Relaxed structures from a DFT study of interstitial Na in CdS (P63mc)

They can include metastable forms and reference structures, such as a clean host or a free molecule. Learned potentials proposed many of the starting structures, and made any amorphous part.

A periodic cell (Cd24NaS24, charge +1), relaxed in r2SCAN+rVV10:
49
Lattice="8.2872 0 -6.7361 -4.1436 7.1769 -6.7361 4.1436 7.1769 6.7361" pbc="T T T"
Na 4.163 7.196 -12.331
S 4.192 4.76 -7.569
S 2.04 8.36 -7.571
S 6.23 8.426 -7.576
Cd 4.183 2.368 -6.716
Cd 2.148 5.983 -6.738
Cd 6.193 6.047 -6.735
Cd 4.118 9.517 -6.735
Cd -0.025 9.563 -6.717
S 8.313 2.396 -4.259
S -2.055 6.014 -4.259
S 4.142 2.427 -4.182
S 2.117 6.028 -4.215
S 6.224 6.001 -4.212
S 0.059 9.612 -4.185
S 4.199 9.566 -4.214
S 8.332 9.553 -4.182
S 6.267 13.182 -4.246
Cd 0.053 4.832 -3.43
Cd 4.165 4.818 -3.35
Cd 8.294 4.808 -3.428
Cd -1.991 8.426 -3.355
Cd 2.127 8.406 -3.353
Cd 4.191 11.951 -3.422
Cd 2.096 1.22 -3.327
Cd 6.192 1.246 -3.348
Cd 6.258 8.376 -3.342
Cd 8.332 11.919 -3.347
Cd 0.041 11.989 -3.324
S 8.152 4.708 -0.893
S 0.013 4.965 -0.895
S 4.3 11.875 -0.89
S 2.026 1.168 -0.773
S 4.113 4.774 -0.819
S 6.262 8.346 -0.812
S 10.427 8.342 -0.766
S 2.091 8.422 -0.819
S 0.01 12.027 -0.769
Cd 0.012 2.645 -0.121
Cd 10.16 5.856 -0.099
Cd 2.289 13.036 -0.122
Cd 2.113 6.049 0.035
Cd 6.157 5.972 0.042
Cd 4.194 9.512 0.043
Cd 0.018 9.603 0.02
S 2.107 5.991 2.569
S 6.256 6.004 2.575
S 4.167 9.592 2.576
Cd 2.112 8.377 3.418

A periodic cell (Cd48NaS48, charge +1), relaxed in r2SCAN+rVV10:
97
Lattice="0 0 13.4722 12.4308 7.1769 0 0 14.3539 0" pbc="T T T"
Na 12.417 7.18 1.124
S 4.154 2.4 2.505
S 2.074 5.962 2.519
S 6.225 5.994 2.519
S 10.367 5.985 2.478
S 4.122 9.57 2.521
S 8.27 9.575 2.51
S 12.425 9.557 2.469
S 10.347 13.142 2.52
S 2.055 13.166 2.468
S 6.2 13.17 2.519
S 8.301 16.748 2.518
S 12.428 16.73 2.511
Cd 2.121 1.23 3.387
Cd 4.156 4.789 3.359
Cd 8.281 4.781 3.36
Cd 2.064 8.354 3.362
Cd 6.2 8.382 3.363
Cd 10.302 8.406 3.392
Cd 0.003 11.9 3.393
Cd 4.14 11.96 3.356
Cd 8.266 11.965 3.361
Cd 12.425 11.965 3.357
Cd 10.358 15.535 3.361
Cd 6.223 15.56 3.359
S 2.056 1.19 5.894
S 4.137 4.771 5.887
S 8.295 4.79 5.888
S 2.056 8.376 5.889
S 6.219 8.376 5.89
S 10.362 8.366 5.898
S 8.28 11.948 5.889
S 12.424 11.944 5.885
S 4.123 11.967 5.884
S 6.199 15.552 5.886
S 10.362 15.554 5.888
S 12.427 19.147 5.899
Cd 4.134 2.388 6.732
Cd 2.067 5.978 6.696
Cd 6.208 5.979 6.696
Cd 10.356 5.98 6.743
Cd 4.138 9.565 6.696
Cd 8.285 9.565 6.735
Cd 12.425 9.566 6.744
Cd 2.066 13.158 6.745
Cd 6.21 13.156 6.697
Cd 10.351 13.157 6.695
Cd 8.28 16.741 6.696
Cd 12.425 16.747 6.734
S 2.076 5.99 9.228
S 6.19 5.979 9.228
S 4.143 9.546 9.228
S 6.224 13.155 9.229
S 10.338 13.168 9.227
S 8.273 16.725 9.228
S 4.12 2.379 9.271
S 10.35 5.975 9.286
S 8.296 9.556 9.273
S 12.421 9.565 9.288
S 2.064 13.152 9.288
S 12.423 16.759 9.272
Cd 8.252 4.764 10.001
Cd 4.163 11.939 10
Cd 12.422 11.99 9.997
Cd 2.059 1.189 10.114
Cd 4.129 4.779 10.065
Cd 2.067 8.375 10.066
Cd 6.213 8.363 10.066
Cd 10.355 8.364 10.12
Cd 8.286 11.956 10.066
Cd 6.203 15.54 10.064
Cd 10.348 15.553 10.066
Cd 12.421 19.138 10.117
S 8.124 4.691 12.549
S 4.28 11.866 12.548
S 12.415 12.131 12.545
S 4.083 4.755 12.606
S 6.245 8.336 12.609
S 2.064 8.415 12.608
S 8.319 11.933 12.608
S 6.158 15.511 12.606
S 10.34 15.595 12.608
S 1.986 1.149 12.679
S 10.416 8.323 12.683
S 12.414 19.21 12.681
Cd 12.415 9.82 13.336
Cd 2.275 13.02 13.336
Cd 4.099 2.367 13.442
Cd 8.305 9.545 13.446
Cd 12.419 16.77 13.447
Cd 10.123 20.196 13.354
Cd 2.09 6.038 13.464
Cd 6.127 5.968 13.465
Cd 4.172 9.497 13.467
Cd 6.274 13.144 13.463
Cd 10.31 13.22 13.465
Cd 8.23 16.675 13.463

A periodic cell (Cd24NaS24, charge +1), relaxed in HSE06:
49
Lattice="8.2872 0 -6.7361 -4.1436 7.1769 -6.7361 4.1436 7.1769 6.7361" pbc="T T T"
Na 4.163 7.196 -12.331
S 4.192 4.76 -7.569
S 2.04 8.36 -7.571
S 6.23 8.426 -7.576
Cd 4.183 2.368 -6.716
Cd 2.148 5.983 -6.738
Cd 6.193 6.047 -6.735
Cd 4.118 9.517 -6.735
Cd -0.025 9.563 -6.717
S 8.313 2.396 -4.259
S -2.055 6.014 -4.259
S 4.142 2.427 -4.182
S 2.117 6.028 -4.215
S 6.224 6.001 -4.212
S 0.059 9.612 -4.185
S 4.199 9.566 -4.214
S 8.332 9.553 -4.182
S 6.267 13.182 -4.246
Cd 0.053 4.832 -3.43
Cd 4.165 4.818 -3.35
Cd 8.294 4.808 -3.428
Cd -1.991 8.426 -3.355
Cd 2.127 8.406 -3.353
Cd 4.191 11.951 -3.422
Cd 2.096 1.22 -3.327
Cd 6.192 1.246 -3.348
Cd 6.258 8.376 -3.342
Cd 8.332 11.919 -3.347
Cd 0.041 11.989 -3.324
S 8.152 4.708 -0.893
S 0.013 4.965 -0.895
S 4.3 11.875 -0.89
S 2.026 1.168 -0.773
S 4.113 4.774 -0.819
S 6.262 8.346 -0.812
S 10.427 8.342 -0.766
S 2.091 8.422 -0.819
S 0.01 12.027 -0.769
Cd 0.012 2.645 -0.121
Cd 10.16 5.856 -0.099
Cd 2.289 13.036 -0.122
Cd 2.113 6.049 0.035
Cd 6.157 5.972 0.042
Cd 4.194 9.512 0.043
Cd 0.018 9.603 0.02
S 2.107 5.991 2.569
S 6.256 6.004 2.575
S 4.167 9.592 2.576
Cd 2.112 8.377 3.418

A periodic cell (Cd24NaS24, net moment 1 μB), relaxed in HSE06:
49
Lattice="8.2872 0 -6.7361 -4.1436 7.1769 -6.7361 4.1436 7.1769 6.7361" pbc="T T T"
Na 4.163 7.196 -12.331
S 4.192 4.76 -7.569
S 2.04 8.36 -7.571
S 6.23 8.426 -7.576
Cd 4.183 2.368 -6.716
Cd 2.148 5.983 -6.738
Cd 6.193 6.047 -6.735
Cd 4.118 9.517 -6.735
Cd -0.025 9.563 -6.717
S 8.313 2.396 -4.259
S -2.055 6.014 -4.259
S 4.142 2.427 -4.182
S 2.117 6.028 -4.215
S 6.224 6.001 -4.212
S 0.059 9.612 -4.185
S 4.199 9.566 -4.214
S 8.332 9.553 -4.182
S 6.267 13.182 -4.246
Cd 0.053 4.832 -3.43
Cd 4.165 4.818 -3.35
Cd 8.294 4.808 -3.428
Cd -1.991 8.426 -3.355
Cd 2.127 8.406 -3.353
Cd 4.191 11.951 -3.422
Cd 2.096 1.22 -3.327
Cd 6.192 1.246 -3.348
Cd 6.258 8.376 -3.342
Cd 8.332 11.919 -3.347
Cd 0.041 11.989 -3.324
S 8.152 4.708 -0.893
S 0.013 4.965 -0.895
S 4.3 11.875 -0.89
S 2.026 1.168 -0.773
S 4.113 4.774 -0.819
S 6.262 8.346 -0.812
S 10.427 8.342 -0.766
S 2.091 8.422 -0.819
S 0.01 12.027 -0.769
Cd 0.012 2.645 -0.121
Cd 10.16 5.856 -0.099
Cd 2.289 13.036 -0.122
Cd 2.113 6.049 0.035
Cd 6.157 5.972 0.042
Cd 4.194 9.512 0.043
Cd 0.018 9.603 0.02
S 2.107 5.991 2.569
S 6.256 6.004 2.575
S 4.167 9.592 2.576
Cd 2.112 8.377 3.418

A periodic cell (Cd24NaS24, charge +1), relaxed in DD-RSH-CAM:
49
Lattice="8.2872 0 -6.7361 -4.1436 7.1769 -6.7361 4.1436 7.1769 6.7361" pbc="T T T"
Na 4.164 7.194 -12.344
S 4.201 4.759 -7.567
S 2.038 8.356 -7.568
S 6.232 8.432 -7.572
Cd 4.185 2.368 -6.714
Cd 2.155 5.979 -6.736
Cd 6.197 6.052 -6.734
Cd 4.116 9.517 -6.734
Cd -0.025 9.565 -6.716
S 8.312 2.379 -4.268
S -2.068 6.021 -4.268
S 6.278 13.187 -4.259
S 4.138 2.422 -4.18
S 2.112 6.025 -4.213
S 6.224 5.995 -4.212
S 0.058 9.615 -4.183
S 4.196 9.569 -4.213
S 8.331 9.55 -4.18
Cd 0.04 4.838 -3.436
Cd 4.161 4.815 -3.351
Cd 8.291 4.794 -3.433
Cd 2.123 8.404 -3.352
Cd 4.199 11.956 -3.429
Cd 2.091 1.217 -3.32
Cd 6.189 1.245 -3.345
Cd -1.987 8.428 -3.349
Cd 6.253 8.373 -3.345
Cd 8.329 11.914 -3.344
Cd 0.039 11.99 -3.318
S 8.149 4.705 -0.898
S 0.015 4.97 -0.9
S 4.308 11.875 -0.894
S 2.021 1.168 -0.763
S 4.11 4.775 -0.817
S 6.266 8.344 -0.812
S 10.435 8.341 -0.758
S 2.096 8.428 -0.817
S 0.013 12.035 -0.761
Cd 0.011 2.652 -0.127
Cd 10.159 5.856 -0.109
Cd 2.299 13.037 -0.126
Cd 6.158 5.971 0.042
Cd 2.112 6.054 0.036
Cd 4.201 9.515 0.043
Cd 0.022 9.607 0.021
S 2.102 5.988 2.574
S 6.257 6.002 2.579
S 4.165 9.596 2.58
Cd 2.111 8.375 3.422

A periodic cell (Cd24NaS24, net moment 1 μB), relaxed in DD-RSH-CAM:
49
Lattice="8.2872 0 -6.7361 -4.1436 7.1769 -6.7361 4.1436 7.1769 6.7361" pbc="T T T"
Na 4.165 7.194 -12.345
Cd 4.187 4.741 -10.078
S 4.199 4.755 -7.564
S 2.032 8.355 -7.566
S 6.231 8.432 -7.57
Cd 4.187 2.364 -6.714
Cd 2.155 5.979 -6.735
Cd 6.193 6.052 -6.735
Cd 4.113 9.513 -6.734
Cd -0.031 9.562 -6.715
S 8.315 2.379 -4.272
S -2.066 6.022 -4.271
S 6.28 13.189 -4.258
S 4.139 2.422 -4.18
S 2.115 6.027 -4.212
S 6.226 5.997 -4.212
S 0.06 9.617 -4.182
S 4.197 9.57 -4.212
S 8.335 9.551 -4.18
Cd 0.04 4.839 -3.438
Cd 4.163 4.815 -3.351
Cd 8.294 4.793 -3.434
Cd 2.123 8.406 -3.352
Cd 4.201 11.959 -3.431
Cd 2.092 1.218 -3.316
Cd 6.193 1.246 -3.343
Cd -1.987 8.428 -3.348
Cd 6.255 8.375 -3.346
Cd 0.041 11.992 -3.313
S 8.134 4.697 -0.903
S 0.014 4.983 -0.906
S 4.318 11.867 -0.899
S 2.018 1.165 -0.762
S 4.107 4.773 -0.819
S 6.265 8.341 -0.814
S 10.437 8.336 -0.755
S 2.094 8.428 -0.819
S 0.012 12.038 -0.758
Cd 0.01 2.659 -0.129
Cd 10.148 5.851 -0.108
Cd 2.306 13.032 -0.128
Cd 6.153 5.97 0.043
Cd 2.111 6.054 0.038
Cd 4.2 9.512 0.045
Cd 0.02 9.61 0.021
S 2.106 5.99 2.574
S 6.257 6.004 2.578
S 4.168 9.595 2.579
Cd 2.114 8.377 3.427
